Relaxed structures: BaPd2Ag4

Films of BaPd2Ag4 with (100) faces were cut to different thicknesses. Each has the bulk's composition, and bare surfaces. Indices refer to the conventional cell of the ordered crystal (I4/mmm). The in-plane lattice was held at the bulk's, and all atoms relaxed.

BaPd2Ag4 (I4/mmm), relaxed in PBEsol:
{"group": "I4/mmm", "cell": {"a": 7.012, "c": 5.477}, "sites": [["Ag", "8h", 0.1961, 0.1961, 0.5], ["Ba", "2a", 0, 0, 0], ["Pd", "4d", 0, 0.5, 0.25]]}

The (100) surface of BaPd2Ag4 (I4/mmm), 3.5 Å film, relaxed in r2SCAN:
7
Lattice="7.1057 0 0 0 5.5498 0 0 0 15.7455" pbc="T T F"
Ag 2.082 0 6.504
Ag 5.024 0 6.504
Pd 0 1.385 7.873
Ba 3.553 2.775 7.873
Pd 0 4.164 7.873
Ag 2.082 0 9.242
Ag 5.024 0 9.242

The (100) surface of BaPd2Ag4 (I4/mmm), 3.5 Å film, relaxed in PBEsol:
7
Lattice="7.0118 0 0 0 5.4771 0 0 0 15.7455" pbc="T T F"
Ag 2.049 0 6.522
Ag 4.962 0 6.522
Pd 0 1.379 7.873
Ba 3.506 2.739 7.873
Pd 0 4.098 7.873
Ag 2.049 0 9.224
Ag 4.962 0 9.224

The (100) surface of BaPd2Ag4 (I4/mmm), 7.0 Å film, relaxed in r2SCAN:
14
Lattice="7.1057 0 0 0 5.5498 0 0 0 19.2473" pbc="T T F"
Ag 1.883 0 6.516
Ag 5.222 0 6.516
Ba 3.553 2.775 7.534
Pd 0 1.372 8.076
Pd 0 4.178 8.076
Ag 2.145 0 9.259
Ag 4.961 0 9.259
Ag 1.408 2.775 9.988
Ag 5.698 2.775 9.988
Pd 3.553 1.403 11.171
Pd 3.553 4.147 11.171
Ba 0 0 11.713
Ag 1.67 2.775 12.731
Ag 5.436 2.775 12.731

The (100) surface of BaPd2Ag4 (I4/mmm), 7.0 Å film, relaxed in PBEsol:
14
Lattice="7.0118 0 0 0 5.4771 0 0 0 19.2473" pbc="T T F"
Ag 1.95 0 6.563
Ag 5.062 0 6.563
Ba 3.506 2.739 7.576
Pd 0 1.354 8.056
Pd 0 4.123 8.056
Ag 2.109 0 9.282
Ag 4.903 0 9.282
Ag 1.397 2.739 9.966
Ag 5.615 2.739 9.966
Pd 3.506 1.385 11.191
Pd 3.506 4.093 11.191
Ba 0 0 11.671
Ag 1.556 2.739 12.684
Ag 5.456 2.739 12.684

The (100) surface of BaPd2Ag4 (I4/mmm), 10.5 Å film, relaxed in r2SCAN:
21
Lattice="7.1057 0 0 0 5.5498 0 0 0 22.749" pbc="T T F"
Ag 1.516 0 6.427
Ag 5.59 0 6.427
Ba 3.553 2.775 7.23
Pd 0 1.403 8.227
Pd 0 4.147 8.227
Ag 2.23 0 9.142
Ag 4.876 0 9.142
Ag 1.651 2.775 9.946
Ag 5.454 2.775 9.946
Ba 0 0 11.375
Pd 3.553 1.325 11.375
Pd 3.553 4.225 11.375
Ag 1.651 2.775 12.803
Ag 5.454 2.775 12.803
Ag 2.23 0 13.607
Ag 4.876 0 13.607
Pd 0 1.403 14.522
Pd 0 4.147 14.522
Ba 3.553 2.775 15.519
Ag 1.516 0 16.322
Ag 5.59 0 16.322

The (100) surface of BaPd2Ag4 (I4/mmm), 10.5 Å film, relaxed in PBEsol:
21
Lattice="7.0118 0 0 0 5.4771 0 0 0 22.749" pbc="T T F"
Ag 1.559 0 6.477
Ag 5.452 0 6.477
Ba 3.506 2.739 7.33
Pd 0 1.382 8.223
Pd 0 4.095 8.223
Ag 2.19 0 9.183
Ag 4.821 0 9.183
Ag 1.599 2.739 9.965
Ag 5.413 2.739 9.965
Ba 0 0 11.375
Pd 3.506 1.314 11.375
Pd 3.506 4.163 11.375
Ag 1.599 2.739 12.784
Ag 5.413 2.739 12.784
Ag 2.19 0 13.566
Ag 4.821 0 13.566
Pd 0 1.382 14.526
Pd 0 4.095 14.526
Ba 3.506 2.739 15.419
Ag 1.559 0 16.272
Ag 5.452 0 16.272
